Tetragonal Ca2TiRuO6 from first principles

This crystal was modelled from Sr2TiRuO6 (I4/m; itself made from SrRuO3 by substitution) by replacing Sr by Ca.

The DFT code relaxed the cell in PBE, with the DFT code's soft PAW datasets, plane waves to 420 eV, Gaussian smearing of 0.1 eV. A copy was also relaxed with the machine-learned potential MACE-MPA-0.

Computing times, on virtual CPUs of a shared Intel Xeon (Granite Rapids) server
Method | k-points | One run
PBE | 8×8×8 | 2.8 min on 1 CPU
r2SCAN | 8×8×8 | 2.9 min on 2 CPUs
HSE06 | 4×4×4 | 3.1 min on 2 CPUs
MACE-MPA-0 | n/a | under 1 s on 1 CPU
One run is the wall time to compute the 10-atom cell from scratch, at fixed geometry with those k-points, plus any analysis of its bands, orbitals and charges, which differs between methods.

A machine-learned potential finds that this structure, once disturbed, distorts and gains at least 22 meV per atom. The density of states is a broadened average over interpolated bands, and can be 20% or more from the value at the Fermi level itself. Bulk Ca2TiRuO6 was computed with parallel spins. At its relaxed geometry under PBE, the lower of two antiparallel starts ends about 45 meV per magnetic atom higher, and no other order was tried.

data_Ca2TiRuO6
_symmetry_space_group_name_H-M 'I4/m'
_symmetry_Int_Tables_number 87
_cell_length_a 5.425
_cell_length_b 5.425
_cell_length_c 7.853
_cell_angle_alpha 90
_cell_angle_beta 90
_cell_angle_gamma 90
loop_
_atom_site_label
_atom_site_fract_x
_atom_site_fract_y
_atom_site_fract_z
O1 0.3087 0.1884 0
O2 0 0 0.2482
Ti1 0 0 0
Ca1 0 0.5 0.25
Ru1 0 0 0.5

Formation energy (eV/atom): PBE gives −2.454, MACE-MPA-0 gives −2.609
Spin moment per atom (μB): PBE gives 0.20
Volume per atom (Å³): PBE gives 11.56, MACE-MPA-0 gives 11.70
Density of states at E_F (states/eV per atom): PBE gives 0.26

It has no band gap in PBE.

At 0 K, MACE-MPA-0 finds it unstable, with imaginary vibration at the zone centre (down to 111i cm⁻¹).